Relaxed structures: SbS2

In SbS2, every Sb atom was replaced by P or As. Each began in the structure of SbS2, and the atoms and the lattice relaxed within its symmetry.

SbS2 (C2/m), relaxed in PBEsol+D3(BJ) (our DFT code):
{"group": "C2/m", "cell": {"a": 13.25, "b": 3.846, "c": 5.256, "beta": 110.76}, "sites": [["S", "4i", 0.0009, 0.5, 0.3042], ["S", "4i", 0.216, 0, 0.7299], ["Sb", "4i", 0.1392, 0, 0.2235]]}

SbS2 (C2/m), relaxed in LDA (SIESTA):
{"group": "C2/m", "cell": {"a": 13.335, "b": 3.883, "c": 5.302, "beta": 110.09}, "sites": [["S", "4i", 0.0002, 0.5, 0.3032], ["S", "4i", 0.2158, 0, 0.732], ["Sb", "4i", 0.1391, 0, 0.2273]]}

PS2 (C2/m), unstable to distortion according to a learned potential, relaxed in r2SCAN+D3(BJ) (our DFT code):
{"group": "C2/m", "cell": {"a": 12.983, "b": 3.525, "c": 5.424, "beta": 112.86}, "sites": [["P", "4i", 0.141, 0, 0.3041], ["S", "4i", 0.0091, 0.5, 0.3195], ["S", "4i", 0.2264, 0, 0.7203]]}

PS2 (C2/m), unstable to distortion according to a learned potential, relaxed in rVV10 (VASP):
{"group": "C2/m", "cell": {"a": 13.192, "b": 3.631, "c": 5.37, "beta": 109.8}, "sites": [["P", "4i", 0.1457, 0, 0.3085], ["S", "4i", 0.0118, 0.5, 0.318], ["S", "4i", 0.2207, 0, 0.7238]]}

PS2 (C2/m), unstable to distortion according to a learned potential, relaxed in PBEsol+D3(BJ) (our DFT code):
{"group": "C2/m", "cell": {"a": 12.35, "b": 3.43, "c": 5.265, "beta": 113.87}, "sites": [["P", "4i", 0.1347, 0, 0.988], ["S", "4i", 0.001, 0.5, 0.6987], ["S", "4i", 0.2298, 0, 0.7322]]}

PS2 (C2/m), unstable to distortion according to a learned potential, relaxed in SCAN+rVV10 (VASP):
{"group": "C2/m", "cell": {"a": 13.014, "b": 3.541, "c": 5.415, "beta": 111.5}, "sites": [["P", "4i", 0.143, 0, 0.311], ["S", "4i", 0.0108, 0.5, 0.3215], ["S", "4i", 0.2237, 0, 0.7195]]}

PS2 (C2/m), unstable to distortion according to a learned potential, relaxed in HSE06+D3(BJ) (our DFT code):
{"group": "C2/m", "cell": {"a": 12.671, "b": 3.466, "c": 5.29, "beta": 113.38}, "sites": [["P", "4i", 0.1391, 0, 0.2931], ["S", "4i", 0.007, 0.5, 0.3135], ["S", "4i", 0.2266, 0, 0.7215]]}

PS2 (C2/m), unstable to distortion according to a learned potential, relaxed in LDA (SIESTA):
{"group": "C2/m", "cell": {"a": 12.652, "b": 3.473, "c": 5.222, "beta": 113.68}, "sites": [["P", "4i", 0.1384, 0, 0.2834], ["S", "4i", 0.0043, 0.5, 0.3036], ["S", "4i", 0.2255, 0, 0.7272]]}

AsS2 (C2/m), unstable to distortion according to a learned potential, relaxed in r2SCAN+D3(BJ) (our DFT code):
{"group": "C2/m", "cell": {"a": 13.266, "b": 3.695, "c": 5.36, "beta": 109.39}, "sites": [["As", "4i", 0.1445, 0, 0.2885], ["S", "4i", 0.0093, 0.5, 0.3177], ["S", "4i", 0.2203, 0, 0.7271]]}

AsS2 (C2/m), unstable to distortion according to a learned potential, relaxed in rVV10 (VASP):
{"group": "C2/m", "cell": {"a": 13.487, "b": 3.798, "c": 5.376, "beta": 107.83}, "sites": [["As", "4i", 0.1465, 0, 0.289], ["S", "4i", 0.0098, 0.5, 0.3157], ["S", "4i", 0.2183, 0, 0.7318]]}

AsS2 (C2/m), unstable to distortion according to a learned potential, relaxed in PBEsol+D3(BJ) (our DFT code):
{"group": "C2/m", "cell": {"a": 12.881, "b": 3.623, "c": 5.108, "beta": 110.4}, "sites": [["As", "4i", 0.1427, 0, 0.2634], ["S", "4i", 0.0056, 0.5, 0.3036], ["S", "4i", 0.2185, 0, 0.7335]]}

AsS2 (C2/m), unstable to distortion according to a learned potential, relaxed in SCAN+rVV10 (VASP):
{"group": "C2/m", "cell": {"a": 13.273, "b": 3.705, "c": 5.366, "beta": 109.24}, "sites": [["As", "4i", 0.1446, 0, 0.2898], ["S", "4i", 0.0092, 0.5, 0.3182], ["S", "4i", 0.2205, 0, 0.729]]}

AsS2 (C2/m), unstable to distortion according to a learned potential, relaxed in LDA (SIESTA):
{"group": "C2/m", "cell": {"a": 12.97, "b": 3.66, "c": 5.149, "beta": 109.47}, "sites": [["As", "4i", 0.1432, 0, 0.2657], ["S", "4i", 0.0058, 0.5, 0.3036], ["S", "4i", 0.2176, 0, 0.7352]]}

AsS2 (C2/m), held on the lattice of SbS2, relaxed in r2SCAN+D3(BJ) (our DFT code):
{"group": "C2/m", "cell": {"a": 13.676, "b": 3.923, "c": 5.498, "beta": 109.25}, "sites": [["As", "4i", 0.1467, 0, 0.3086], ["S", "4i", 0.0151, 0.5, 0.3294], ["S", "4i", 0.2271, 0, 0.7302]]}

AsS2 (C2/m), held on the lattice of SbS2, relaxed in rVV10 (VASP):
{"group": "C2/m", "cell": {"a": 13.915, "b": 4.019, "c": 5.506, "beta": 108.43}, "sites": [["As", "4i", 0.1476, 0, 0.3082], ["S", "4i", 0.0147, 0.5, 0.3265], ["S", "4i", 0.2262, 0, 0.7362]]}

AsS2 (C2/m), held on the lattice of SbS2, relaxed in PBEsol+D3(BJ) (our DFT code):
{"group": "C2/m", "cell": {"a": 13.242, "b": 3.845, "c": 5.259, "beta": 110.72}, "sites": [["As", "4i", 0.144, 0, 0.2833], ["S", "4i", 0.0107, 0.5, 0.315], ["S", "4i", 0.226, 0, 0.7365]]}

AsS2 (C2/m), held on the lattice of SbS2, relaxed in SCAN+rVV10 (VASP):
{"group": "C2/m", "cell": {"a": 13.707, "b": 3.935, "c": 5.473, "beta": 109.19}, "sites": [["As", "4i", 0.1468, 0, 0.3071], ["S", "4i", 0.0152, 0.5, 0.3292], ["S", "4i", 0.2275, 0, 0.7318]]}

AsS2 (C2/m), held on the lattice of SbS2, relaxed in HSE06+D3(BJ) (our DFT code):
{"group": "C2/m", "cell": {"a": 13.351, "b": 3.876, "c": 5.339, "beta": 110.13}, "sites": [["As", "4i", 0.1445, 0, 0.2956], ["S", "4i", 0.0132, 0.5, 0.3223], ["S", "4i", 0.2276, 0, 0.7326]]}

AsS2 (C2/m), held on the lattice of SbS2, relaxed in LDA (SIESTA):
{"group": "C2/m", "cell": {"a": 13.333, "b": 3.883, "c": 5.302, "beta": 110.1}, "sites": [["As", "4i", 0.144, 0, 0.285], ["S", "4i", 0.0108, 0.5, 0.3147], ["S", "4i", 0.2258, 0, 0.7384]]}
